Relaxed structures: FeAl2B6

One point defect at a time was put into FeAl2B6: B vacancy (site 1 of 3); B vacancy (site 2 of 3); B-on-Al antisite. The perfect cell has 27 atoms. Its lattice was held, and the atoms relaxed.

A neutral B vacancy (site 1 of 3) in FeAl2B6 (C2/m), 27-atom cell, spin-polarized, relaxed in PBEsol (Quantum ESPRESSO):
26
Lattice="4.0565 -4.4492 -0.0281 -4.0565 -4.4492 0.0281 0.6886 0 -6.0638" pbc="T T T"
B -1.583 -5.932 -5.698
B 2.428 -4.449 -5.736
B -1.583 -2.967 -5.698
B 1.398 -7.396 -4.403
B 1.402 -4.449 -4.385
B 1.398 -1.502 -4.403
Al -0.894 -4.449 -4.068
Al 3.194 -5.874 -4.027
Al 3.194 -3.024 -4.027
B -3.222 -4.449 -3.818
B 0.887 -5.923 -3.718
B 0.887 -2.976 -3.718
B -0.18 -5.945 -2.36
B -0.18 -2.954 -2.36
Al 1.502 -7.479 -1.997
Al 1.646 -4.449 -1.965
Al 1.502 -1.42 -1.997
B -0.697 -7.394 -1.591
B -0.686 -4.449 -1.636
B -0.697 -1.504 -1.591
B 2.284 -5.919 -0.334
B -1.773 -4.449 -0.327
B 2.284 -2.98 -0.334
Fe -4.02 -4.449 -0.139
Fe -0.015 -5.974 -0.043
Fe -0.015 -2.925 -0.043

A neutral B vacancy (site 2 of 3) in FeAl2B6 (C2/m), 27-atom cell, spin-polarized, relaxed in PBEsol (Quantum ESPRESSO):
26
Lattice="4.0565 -4.4492 -0.0281 -4.0565 -4.4492 0.0281 0.6886 0 -6.0638" pbc="T T T"
B -1.551 -5.922 -5.712
B 2.423 -4.449 -5.742
B -1.551 -2.976 -5.712
B 1.389 -7.417 -4.438
B 1.382 -4.449 -4.422
B 1.389 -1.481 -4.438
Al 3.16 -5.933 -4.079
Al 3.16 -2.966 -4.079
Al -0.89 -4.449 -3.986
B 0.88 -5.927 -3.711
B -3.197 -4.449 -3.71
B 0.88 -2.971 -3.711
B 3.856 -4.449 -2.386
B -0.188 -5.963 -2.347
B -0.188 -2.936 -2.347
Al -2.426 -5.877 -1.939
Al 1.427 -4.449 -1.93
Al -2.426 -3.022 -1.939
B -0.704 -7.42 -1.642
B -0.704 -1.478 -1.642
B 2.288 -5.923 -0.34
B -1.706 -4.449 -0.314
B 2.288 -2.976 -0.34
Fe -0.001 -5.949 -0.092
Fe -0.001 -2.95 -0.092
Fe 4.05 -4.449 -0.043

A neutral B-on-Al antisite in FeAl2B6 (C2/m), 27-atom cell, spin-polarized, relaxed in PBEsol (Quantum ESPRESSO):
27
Lattice="4.0565 -4.4492 -0.0281 -4.0565 -4.4492 0.0281 0.6886 0 -6.0638" pbc="T T T"
Fe -3.295 -4.449 -6.01
B 2.307 -4.449 -5.843
B -1.638 -5.929 -5.74
B -1.638 -2.97 -5.74
B 1.345 -7.418 -4.451
B 1.345 -1.48 -4.451
B 1.378 -4.449 -4.414
Al 3.11 -5.943 -4.138
Al 3.11 -2.955 -4.138
Al -0.85 -4.449 -4.039
B 0.855 -5.937 -3.742
B -3.222 -4.449 -3.715
B 0.855 -2.961 -3.742
B -0.212 -5.937 -2.367
B 3.85 -4.449 -2.391
B -0.212 -2.962 -2.367
Al 1.554 -7.405 -2.047
Al 1.554 -1.493 -2.047
B -0.739 -7.405 -1.675
B -0.705 -4.449 -1.662
B -0.739 -1.494 -1.675
B 2.524 -4.449 -1.28
B 2.206 -5.929 -0.404
B -1.778 -4.449 -0.352
B 2.206 -2.969 -0.404
Fe -0.083 -5.958 -0.011
Fe -0.083 -2.94 -0.011
